Computed properties of Cr6GaBi (P-6m2)

This crystal was built from Mn6GaBi (P-6m2; itself made from Mn3Sn by substitution) by replacing Mn by Cr.

How was it computed?
The geometry is from PBE (Quantum ESPRESSO, 50 Ry cutoff) under symmetry constraints. Single-point runs followed with r2SCAN+rVV10 (VASP). Values from the machine-learned potential SevenNet-0 and LDA (VASP) follow a separate relaxation.

Computing times, on virtual CPUs of a shared server
Method | k-points | One run
PBE (Quantum ESPRESSO) | 9×9×10 | 5 min on 16 CPUs
LDA (VASP) | 9×9×10 | not given
r2SCAN+rVV10 (VASP) | 9×9×10 | not given
SevenNet-0 | n/a | under 1 s on 1 CPU
One run is the wall time to compute the 8-atom cell from scratch, at fixed geometry with those k-points, plus any analysis of its bands, orbitals and charges, which differs between methods.

The density of states is a broadened average over interpolated bands, and can be 20% or more from the value at the Fermi level itself. The spins were started parallel, and another order may lie lower.

Where are the atoms?
The crystal is hexagonal (P-6m2). Its primitive cell in extended XYZ format, in Å:
8
Lattice="0 2.7538 -4.7698 0 2.7538 4.7698 4.2476 0 0" pbc="T T T"
Cr 2.124 4.347 -0.67
Cr 2.124 1.161 -0.67
Cr 2.124 2.754 -3.429
Cr 0 1.234 0.712
Cr 0 4.274 0.712
Cr 0 2.754 3.345
Ga 2.124 2.754 1.59
Bi 0 2.754 -1.59

What is known of its stability?
At 0 K, SevenNet-0 finds it unstable against strain. In PBE it is unstable against its elements.

What does the calculation predict?
Formation energy (eV/atom): PBE gives 0.398, SevenNet-0 gives 0.321
Spin moment per atom (μB): PBE gives 0.10, r2SCAN+rVV10 gives 0.21, LDA gives 0.00
Volume per atom (Å³): PBE gives 13.95, SevenNet-0 gives 13.72
Density of states at E_F (states/eV per atom): PBE gives 1.11, r2SCAN+rVV10 gives 0.85, LDA gives 1.16

It has no band gap in PBE, and the states at the Fermi level are mainly Cr d.